Crystal record: Ba4Ca2SnGeTe8 (C2/m)

Ba4Ca2SnGeTe8 was modelled from Ba2CaSnTe4 (P2/m) by replacing 50% of the Sn by Ge in an ordered pattern.

Method
VASP relaxed the cell in HSE06, with PBE PAW potentials (Ca_sv, Ge_d, Sn_d, Te_GW, Ba_sv_GW), a 520 eV cutoff, Gaussian smearing of 0.02 eV, 25% exact exchange screened at 0.2 1/Å, and energies, forces and stresses corrected to twice the k-points along each axis by r2SCAN's change. A copy was also relaxed with r2SCAN (VASP) and the machine-learned potential MACE-MPA-0.

Computing times, on virtual CPUs of a shared Intel Xeon server
Method | k-points | One run
HSE06 (VASP) | 2×2×2 | not given
r2SCAN (VASP) | 3×3×3 | not given
mBEEF (VASP) | 3×3×3 | not given
rSCAN (GPAW) | 3×3×3 | 10 min on 6 CPUs
PBE0-1/3 (VASP) | 2×2×2 | not given
MACE-MPA-0 | n/a | under 1 s on 1 CPU
One run is the wall time to compute the 16-atom cell from scratch, at fixed geometry with those k-points, plus any analysis of its bands, orbitals and charges, which differs between methods. Semilocal runs correct the energies, forces and stresses of HSE06 (VASP) for a coarse k-mesh, and a single run's time leaves them out.

Spin-orbit coupling is left out of the properties listed below, though the crystal holds Te. The HSE06 k-mesh is coarse, which can put its gap about 0.05 eV off.

Structure
The crystal is monoclinic, C2/m (No. 12), with a = 16.343 Å, b = 9.411 Å, c = 9.454 Å, β = 125.3°. Its sites are Ca 4f (1/4, 1/4, 1/2); Ge 2c (0, 0, 1/2); Sn 2d (0, 1/2, 1/2); Te 4i (0.2362, 0, 0.720), 4i (0.2582, 0, 0.275), 8j (0.0084, 0.244, 0.280); Ba 2a (0, 0, 0), 2b (0, 1/2, 0), 4e (1/4, 1/4, 0).

Properties
Method | Band gap (eV) | Formation energy (eV/atom) | Volume per atom (Å³) | Bulk modulus (GPa)
HSE06 | 2.04 | −1.457 | 37.09 | n/a
r2SCAN | 1.75 | −1.506 | 37.41 | n/a
MACE-MPA-0 | n/a | −1.317 | 37.51 | 36

In HSE06 the gap is indirect; the valence edge is mainly Te p and Sn s; the conduction edge is mainly Ba d and Ca d. PBE0-1/3 typically makes a semiconductor's gap 1.1 eV too wide. The hybrid PBE0-1/3 in the program VASP disagrees on the band gap, giving 3.07 eV.

Stability
At 0 K, MACE-MPA-0 finds it unstable, with imaginary vibration at the zone centre (down to 47i cm⁻¹).